Relaxed structures: CuC5N3H4S

Biaxial strain was applied to CuC5N3H4S in the (001) plane. Positive strain is tensile. The atoms and the rest of the lattice relaxed, so that the only stress is the imposed one.

CuC5N3H4S (P21), relaxed in PBE+D3(BJ) (VASP):
{"group": "P2_1", "cell": {"a": 3.737, "b": 10.557, "c": 8.164, "beta": 98.39}, "sites": [["C", "2a", 0.1152, 0.8254, 0.5488], ["C", "2a", 0.1895, 0.6957, 0.545], ["C", "2a", 0.2854, 0.2654, 0.0838], ["C", "2a", 0.3025, 0.6496, 0.4023], ["C", "2a", 0.3276, 0.7349, 0.2743], ["Cu", "2a", 0.2225, 0.976, 0.0936], ["H", "2a", 0.0275, 0.8695, 0.6572], ["H", "2a", 0.157, 0.6343, 0.6487], ["H", "2a", 0.3715, 0.5505, 0.3886], ["H", "2a", 0.4115, 0.7053, 0.1579], ["N", "2a", 0.1441, 0.905, 0.4241], ["N", "2a", 0.2497, 0.8588, 0.2854], ["N", "2a", 0.2541, 0.1543, 0.0941], ["S", "2a", 0.3263, 0.4199, 0.0722]]}

CuC5N3H4S (P21), -1% biaxial strain in the (001) plane, relaxed in PBE+D3(BJ) (VASP):
{"group": "P2_1", "cell": {"a": 3.699, "b": 10.451, "c": 8.25, "beta": 97.57}, "sites": [["C", "2a", 0.116, 0.8247, 0.548], ["C", "2a", 0.2023, 0.6945, 0.5448], ["C", "2a", 0.2861, 0.2682, 0.0861], ["C", "2a", 0.3132, 0.6483, 0.4021], ["C", "2a", 0.3259, 0.734, 0.2735], ["Cu", "2a", 0.2074, 0.9767, 0.0955], ["H", "2a", 0.0283, 0.8689, 0.6561], ["H", "2a", 0.1799, 0.6329, 0.6491], ["H", "2a", 0.3895, 0.5488, 0.3886], ["H", "2a", 0.4078, 0.7044, 0.1572], ["N", "2a", 0.1328, 0.9046, 0.4227], ["N", "2a", 0.238, 0.8583, 0.2843], ["N", "2a", 0.2468, 0.1564, 0.0978], ["S", "2a", 0.3362, 0.4237, 0.0725]]}

CuC5N3H4S (P21), -0.5% biaxial strain in the (001) plane, relaxed in PBE+D3(BJ) (VASP):
{"group": "P2_1", "cell": {"a": 3.718, "b": 10.504, "c": 8.207, "beta": 97.98}, "sites": [["C", "2a", 0.1145, 0.8249, 0.5483], ["C", "2a", 0.1964, 0.695, 0.5449], ["C", "2a", 0.2863, 0.2668, 0.085], ["C", "2a", 0.3087, 0.6491, 0.4022], ["C", "2a", 0.3263, 0.7346, 0.2737], ["Cu", "2a", 0.2117, 0.9765, 0.0943], ["H", "2a", 0.0264, 0.8688, 0.6566], ["H", "2a", 0.1699, 0.6335, 0.649], ["H", "2a", 0.3824, 0.5498, 0.3886], ["H", "2a", 0.4092, 0.7051, 0.1573], ["N", "2a", 0.1363, 0.9047, 0.4232], ["N", "2a", 0.242, 0.8586, 0.2846], ["N", "2a", 0.2494, 0.1554, 0.0957], ["S", "2a", 0.3337, 0.4217, 0.0727]]}

CuC5N3H4S (P21), +0.5% biaxial strain in the (001) plane, relaxed in PBE+D3(BJ) (VASP):
{"group": "P2_1", "cell": {"a": 3.755, "b": 10.609, "c": 8.124, "beta": 98.77}, "sites": [["C", "2a", 0.1122, 0.8256, 0.5487], ["C", "2a", 0.1848, 0.6963, 0.5449], ["C", "2a", 0.2857, 0.2638, 0.0827], ["C", "2a", 0.2996, 0.6505, 0.4024], ["C", "2a", 0.3278, 0.7355, 0.2743], ["Cu", "2a", 0.2244, 0.9757, 0.0924], ["H", "2a", 0.0232, 0.8693, 0.657], ["H", "2a", 0.1498, 0.6351, 0.6486], ["H", "2a", 0.3678, 0.5518, 0.3889], ["H", "2a", 0.4132, 0.7061, 0.158], ["N", "2a", 0.1444, 0.9049, 0.424], ["N", "2a", 0.2515, 0.8589, 0.2854], ["N", "2a", 0.2554, 0.1531, 0.0919], ["S", "2a", 0.3257, 0.4177, 0.0725]]}

CuC5N3H4S (P21), +1% biaxial strain in the (001) plane, relaxed in PBE+D3(BJ) (VASP):
{"group": "P2_1", "cell": {"a": 3.773, "b": 10.662, "c": 8.095, "beta": 99.08}, "sites": [["C", "2a", 0.1112, 0.8258, 0.5489], ["C", "2a", 0.1801, 0.697, 0.5449], ["C", "2a", 0.2853, 0.2623, 0.0814], ["C", "2a", 0.2964, 0.6513, 0.4026], ["C", "2a", 0.3289, 0.7361, 0.2748], ["Cu", "2a", 0.2284, 0.9753, 0.0918], ["H", "2a", 0.0215, 0.8694, 0.657], ["H", "2a", 0.1415, 0.636, 0.6482], ["H", "2a", 0.3625, 0.5529, 0.389], ["H", "2a", 0.4154, 0.7068, 0.1587], ["N", "2a", 0.1476, 0.9049, 0.4245], ["N", "2a", 0.2554, 0.8591, 0.286], ["N", "2a", 0.2574, 0.152, 0.09], ["S", "2a", 0.3227, 0.4156, 0.072]]}

CuC5N3H4S (P21), +1% biaxial strain in the (001) plane, other dimensions held, relaxed in PBE+D3(BJ) (VASP):
{"group": "P2_1", "cell": {"a": 3.774, "b": 10.662, "c": 8.165, "beta": 98.48}, "sites": [["C", "2a", 0.1155, 0.8259, 0.5483], ["C", "2a", 0.186, 0.6972, 0.5439], ["C", "2a", 0.2838, 0.2619, 0.081], ["C", "2a", 0.2985, 0.6515, 0.4014], ["C", "2a", 0.3266, 0.7362, 0.274], ["Cu", "2a", 0.2254, 0.9749, 0.0926], ["H", "2a", 0.0285, 0.8695, 0.6565], ["H", "2a", 0.1514, 0.6363, 0.6472], ["H", "2a", 0.3646, 0.5531, 0.3874], ["H", "2a", 0.41, 0.7069, 0.1578], ["N", "2a", 0.1474, 0.9049, 0.4241], ["N", "2a", 0.2522, 0.8591, 0.2856], ["N", "2a", 0.2556, 0.1516, 0.0902], ["S", "2a", 0.3213, 0.4153, 0.0706]]}
